Relaxed structures: MnZn4S5

The Mn and Zn atoms of MnZn4S5 were arranged in different patterns on the sites that they share. All patterns used one cell of 20 atoms with 10 of these sites, and the atoms and the lattice relaxed.

MnZn4S5 (P3m1), P3m1 order with 20% unlike pairs, spin-polarized, relaxed in PBE (GPAW):
{"group": "P3m1", "cell": {"a": 3.867, "c": 31.75}, "sites": [["Mn", "1a", 0, 0, 0.0009], ["Mn", "1a", 0, 0, 0.7975], ["S", "1a", 0, 0, 0.1279], ["S", "1a", 0, 0, 0.3258], ["S", "1a", 0, 0, 0.5236], ["S", "1a", 0, 0, 0.7217], ["S", "1a", 0, 0, 0.925], ["S", "1c", "2/3", "1/3", 0.0292], ["S", "1c", "2/3", "1/3", 0.2269], ["S", "1c", "2/3", "1/3", 0.4247], ["S", "1c", "2/3", "1/3", 0.6225], ["S", "1c", "2/3", "1/3", 0.8259], ["Zn", "1a", 0, 0, 0.2022], ["Zn", "1a", 0, 0, 0.4001], ["Zn", "1a", 0, 0, 0.5979], ["Zn", "1c", "2/3", "1/3", 0.1034], ["Zn", "1c", "2/3", "1/3", 0.3011], ["Zn", "1c", "2/3", "1/3", 0.499], ["Zn", "1c", "2/3", "1/3", 0.6967], ["Zn", "1c", "2/3", "1/3", 0.9001]]}

MnZn4S5 (P3m1), P3m1 order with 10% unlike pairs, spin-polarized, relaxed in PBE (GPAW):
{"group": "P3m1", "cell": {"a": 3.867, "c": 31.792}, "sites": [["Mn", "1a", 0, 0, 0.8056], ["Mn", "1c", "2/3", "1/3", 0.7], ["S", "1a", 0, 0, 0.13], ["S", "1a", 0, 0, 0.3276], ["S", "1a", 0, 0, 0.5251], ["S", "1a", 0, 0, 0.7291], ["S", "1a", 0, 0, 0.9325], ["S", "1c", "2/3", "1/3", 0.0313], ["S", "1c", "2/3", "1/3", 0.2288], ["S", "1c", "2/3", "1/3", 0.4263], ["S", "1c", "2/3", "1/3", 0.6242], ["S", "1c", "2/3", "1/3", 0.8339], ["Zn", "1a", 0, 0, 0.0067], ["Zn", "1a", 0, 0, 0.2043], ["Zn", "1a", 0, 0, 0.4018], ["Zn", "1a", 0, 0, 0.5993], ["Zn", "1c", "2/3", "1/3", 0.1055], ["Zn", "1c", "2/3", "1/3", 0.303], ["Zn", "1c", "2/3", "1/3", 0.5006], ["Zn", "1c", "2/3", "1/3", 0.9081]]}
